Relaxed structures: Ti6CoSe2

Films of Ti6CoSe2 with (10-10) faces were cut to different thicknesses. Each has the bulk's composition, and bare surfaces. Indices refer to the conventional cell of the ordered crystal (P-62m). The in-plane lattice was held at the bulk's, and all atoms relaxed.

Ti6CoSe2 (P-62m), relaxed in PBEsol (our DFT code):
{"group": "P-62m", "cell": {"a": 6.866, "c": 3.308}, "sites": [["Co", "1a", 0, 0, 0], ["Se", "2d", "1/3", "2/3", 0.5], ["Ti", "3f", 0, 0.4117, 0], ["Ti", "3g", 0, 0.7525, 0.5]]}

Ti6CoSe2 (P-62m), relaxed in vdW-DF3-opt2 (Quantum ESPRESSO):
{"group": "P-62m", "cell": {"a": 6.904, "c": 3.329}, "sites": [["Co", "1a", 0, 0, 0], ["Se", "2d", "1/3", "2/3", 0.5], ["Ti", "3f", 0, 0.4112, 0], ["Ti", "3g", 0, 0.7531, 0.5]]}

The (10-10) surface of Ti6CoSe2 (P-62m), 5.9 Å film, relaxed in r2SCAN (our DFT code):
9
Lattice="6.9136 0 0 0 3.3507 0 0 0 17.9002" pbc="T T F"
Ti 4.945 0 6.827
Se 0.044 1.675 6.931
Ti 2.641 1.675 7.434
Ti 0.547 0 8.95
Co 3.228 0 8.95
Ti 5.162 1.675 8.95
Ti 2.641 1.675 10.466
Se 0.044 1.675 10.97
Ti 4.945 0 11.073

The (10-10) surface of Ti6CoSe2 (P-62m), 5.9 Å film, relaxed in PBEsol (our DFT code):
9
Lattice="6.8663 0 0 0 3.3085 0 0 0 17.9002" pbc="T T F"
Ti 4.91 0 6.838
Se 0.042 1.654 6.947
Ti 2.607 1.654 7.437
Ti 0.547 0 8.95
Co 3.231 0 8.95
Ti 5.138 1.654 8.95
Ti 2.607 1.654 10.463
Se 0.042 1.654 10.953
Ti 4.91 0 11.062

The (10-10) surface of Ti6CoSe2 (P-62m), 5.9 Å film, relaxed in vdW-DF3-opt2 (Quantum ESPRESSO):
9
Lattice="6.9039 0 0 0 3.3294 0 0 0 17.9002" pbc="T T F"
Ti 4.931 0 6.833
Se 0.048 1.665 6.926
Ti 2.626 1.665 7.433
Ti 0.547 0 8.95
Co 3.241 0 8.95
Ti 5.165 1.665 8.95
Ti 2.626 1.665 10.467
Se 0.048 1.665 10.974
Ti 4.931 0 11.067

The (10-10) surface of Ti6CoSe2 (P-62m), 11.9 Å film, spin-polarized, relaxed in r2SCAN (our DFT code):
18
Lattice="6.9136 0 0 0 3.3507 0 0 0 23.8466" pbc="T T F"
Ti 5.042 0 6.739
Se 0.108 1.675 6.985
Ti 2.676 1.675 7.404
Co 3.342 0 8.842
Ti 5.139 1.675 8.922
Ti 0.569 0 9.026
Ti 2.552 1.675 10.383
Se 6.859 1.675 10.957
Ti 4.825 0 11.38
Ti 1.368 0 12.466
Se 3.402 1.675 12.889
Ti 6.009 1.675 13.464
Ti 4.025 0 14.821
Ti 1.682 1.675 14.924
Co 6.799 0 15.004
Ti 6.133 1.675 16.443
Se 3.564 1.675 16.862
Ti 1.585 0 17.108

The (10-10) surface of Ti6CoSe2 (P-62m), 11.9 Å film, spin-polarized, relaxed in PBEsol (our DFT code):
18
Lattice="6.8663 0 0 0 3.3085 0 0 0 23.8466" pbc="T T F"
Ti 4.996 0 6.828
Se 0.102 1.654 7.009
Ti 2.652 1.654 7.429
Co 3.31 0 8.847
Ti 5.134 1.654 8.967
Ti 0.552 0 9.064
Ti 2.528 1.654 10.395
Se 6.822 1.654 10.982
Ti 4.801 0 11.376
Ti 1.368 0 12.47
Se 3.389 1.654 12.865
Ti 5.961 1.654 13.452
Ti 3.985 0 14.783
Ti 1.701 1.654 14.879
Co 6.744 0 14.999
Ti 6.085 1.654 16.418
Se 3.535 1.654 16.838
Ti 1.563 0 17.019

The (10-10) surface of Ti6CoSe2 (P-62m), 17.8 Å film, spin-polarized, relaxed in r2SCAN (our DFT code):
27
Lattice="6.9136 0 0 0 3.3507 0 0 0 29.7931" pbc="T T F"
Ti 5.062 0 6.721
Se 0.129 1.675 6.969
Ti 2.699 1.675 7.384
Co 3.359 0 8.823
Ti 5.161 1.675 8.903
Ti 0.591 0 9.008
Ti 2.574 1.675 10.37
Se 6.878 1.675 10.935
Ti 4.832 0 11.361
Ti 1.398 0 12.432
Se 3.417 1.675 12.897
Ti 6.019 1.675 13.427
Ti 4.018 0 14.897
Co 6.872 0 14.897
Ti 1.662 1.675 14.897
Ti 6.019 1.675 16.366
Se 3.417 1.675 16.896
Ti 1.398 0 17.361
Ti 4.832 0 18.432
Se 6.878 1.675 18.858
Ti 2.574 1.675 19.423
Ti 0.591 0 20.785
Ti 5.161 1.675 20.89
Co 3.359 0 20.97
Ti 2.699 1.675 22.409
Se 0.129 1.675 22.824
Ti 5.062 0 23.072

The (10-10) surface of Ti6CoSe2 (P-62m), 17.8 Å film, spin-polarized, relaxed in PBEsol (our DFT code):
27
Lattice="6.8663 0 0 0 3.3085 0 0 0 29.7931" pbc="T T F"
Ti 5.017 0 6.826
Se 0.124 1.654 7.012
Ti 2.676 1.654 7.426
Co 3.327 0 8.848
Ti 5.152 1.654 8.965
Ti 0.577 0 9.062
Ti 2.552 1.654 10.403
Se 6.838 1.654 10.975
Ti 4.799 0 11.38
Ti 1.396 0 12.452
Se 3.397 1.654 12.908
Ti 5.972 1.654 13.431
Ti 3.989 0 14.897
Co 6.826 0 14.897
Ti 1.663 1.654 14.897
Ti 5.972 1.654 16.362
Se 3.397 1.654 16.885
Ti 1.396 0 17.341
Ti 4.799 0 18.413
Se 6.838 1.654 18.818
Ti 2.552 1.654 19.39
Ti 0.577 0 20.731
Ti 5.152 1.654 20.828
Co 3.327 0 20.945
Ti 2.676 1.654 22.367
Se 0.124 1.654 22.781
Ti 5.017 0 22.967
